Relaxed structures: MgSnO2

In MgSnO2, every Sn atom was replaced by Ge or Pb. Each began in the structure of MgSnO2, and the atoms and the lattice relaxed within its symmetry.

MgGeO2 (P4mm), unstable to distortion according to a learned potential, relaxed in rev-vdW-DF2 (VASP) (doubtful):
{"group": "P4mm", "cell": {"a": 3.773, "c": 4.415}, "sites": [["Ge", "1a", 0, 0, 0.188], ["Mg", "1b", 0.5, 0.5, 0.8539], ["O", "2c", 0, 0.5, 0.9791]]}

MgGeO2 (P4mm), held on the lattice of MgSnO2, relaxed in rev-vdW-DF2 (VASP):
{"group": "P4mm", "cell": {"a": 3.868, "c": 4.8}, "sites": [["Ge", "1a", 0, 0, 0.1651], ["Mg", "1b", 0.5, 0.5, 0.8833], ["O", "2c", 0, 0.5, 0.9758]]}
